Trigonal Ca2LaN2 from first principles

The starting structure is a calculated one from the Alexandria database (agm005848639).

We optimised the atoms and lattice with plane-wave r2SCAN in our DFT code, keeping the symmetry. For comparison we relaxed it with PBEsol (our DFT code) and the machine-learned potential PET-OMAD-S.

Computing times, on virtual CPUs of a shared AMD EPYC server
Method | k-points | One run
r2SCAN (our DFT code) | 12×12×12 | 2 min on 1 CPU
r2SCAN (VASP) | 12×12×12 | not given
PBEsol (our DFT code) | 12×12×12 | 62 s on 1 CPU
r2SCAN+SOC (our DFT code) | 12×12×12 | 78 s on 8 CPUs
TASK (VASP) | 12×12×12 | not given
HSE06 (our DFT code) | 11×11×11 | 90 s on 12 CPUs
HISS (our DFT code) | 11×11×11 | 66 s on 12 CPUs
PET-OMAD-S | n/a | under 1 s on 1 CPU
One run is the wall time to compute the 5-atom cell from scratch, at fixed geometry with those k-points, plus any analysis of its bands, orbitals and charges, which differs between methods.

The density of states is a broadened average over interpolated bands, and can be 20% or more from the value at the Fermi level itself.

data_Ca2LaN2
_symmetry_space_group_name_H-M 'R-3m'
_symmetry_Int_Tables_number 166
_cell_length_a 3.675
_cell_length_b 3.675
_cell_length_c 28.597
_cell_angle_alpha 90
_cell_angle_beta 90
_cell_angle_gamma 120
loop_
_atom_site_label
_atom_site_fract_x
_atom_site_fract_y
_atom_site_fract_z
N1 0 0 0.3875
Ca1 0 0 0.2362
La1 0 0 0

At 0 K, PBEsol finds no imaginary vibration at the zone centre, though PET-OMAD-S finds almost no stiffness against one strain.

Property | r2SCAN | PBEsol | PET-OMAD-S
Formation energy (eV/atom) | −1.130 | −1.034 | −0.947
Volume per atom (Å³) | 22.30 | 21.61 | 21.83
Bulk modulus (GPa) | n/a | 49 | n/a
Density of states at E_F (states/eV per atom) | 0.16 | 0.21 | n/a
Shear modulus (GPa) | n/a | 17 | n/a
Highest phonon at Γ (cm⁻¹) | n/a | 474 | 476

It has no band gap in r2SCAN. It has none in HSE06 or HISS either.